Tetragonal Ag2LaYS4 from first principles

Ag2LaYS4 was built from LiLuS2 (I41/amd) by replacing 50% of the Lu by Y in an ordered pattern, then replacing Lu by La, then replacing Li by Ag.

We optimised the atoms and lattice with plane-wave HSE06 in VASP, keeping the symmetry. We then ran PBEsol+SOC (GPAW) on the result. For comparison we relaxed it with r2SCAN (VASP).

Computing times, on virtual CPUs of a shared Intel Xeon server
Method | k-points | One run
HSE06 (VASP) | 3×3×3 | not given
r2SCAN (VASP) | 6×6×6 | not given
PBEsol+SOC (GPAW) | 6×6×6 | 8.7 min on 2 CPUs
revTPSS (VASP) | 6×6×6 | not given
MVS (VASP) | 6×6×6 | not given
DD-r2SCANH (VASP) | 4×4×4 | not given
One run is the wall time to compute the 8-atom cell from scratch, at fixed geometry with those k-points, plus any analysis of its bands, orbitals and charges, which differs between methods. One run of DD-r2SCANH (VASP) leaves out the run for its permittivity. Semilocal runs correct the energies, forces and stresses of HSE06 (VASP) for a coarse k-mesh, and a single run's time leaves them out.

A machine-learned potential finds that this structure, once disturbed, distorts and gains at least 49 meV per atom. The formation energy's elemental references include the S8 molecule. The HSE06 k-mesh is coarse, which can put its gap about 0.05 eV off.

The crystal is tetragonal (I-4m2). Its primitive cell in JSON:
{"lattice_angstrom": [[-2.742, 2.742, 6.3491], [2.742, -2.742, 6.3491], [2.742, 2.742, -6.3491]], "species": ["Ag", "Ag", "S", "S", "S", "S", "Y", "La"], "fractional": [[0.25, 0.75, 0.5], [0.5, 0.5, 0.0], [0.7864, 0.7864, 0.0], [0.9813, 0.4813, 0.5], [0.5187, 0.0187, 0.5], [0.2136, 0.2136, 0.0], [0.0, 0.0, 0.0], [0.75, 0.25, 0.5]]}

Property | HSE06 | r2SCAN | PBEsol+SOC
Band gap (eV) | 1.35 | 0.85 | 0.23
Formation energy (eV/atom) | −1.508 | −1.553 | n/a
Volume per atom (Å³) | 23.87 | 23.40 | n/a
Harmonic-mean electron mass (m_e) | n/a | 0.281 | n/a
Harmonic-mean hole mass (m_e) | n/a | 0.47 | n/a

In HSE06 the gap is indirect; the conduction edge is mainly Ag s and S s.

At 0 K, PBEsol in the program VASP finds it unstable, with imaginary vibration at the zone centre (down to 40i cm⁻¹).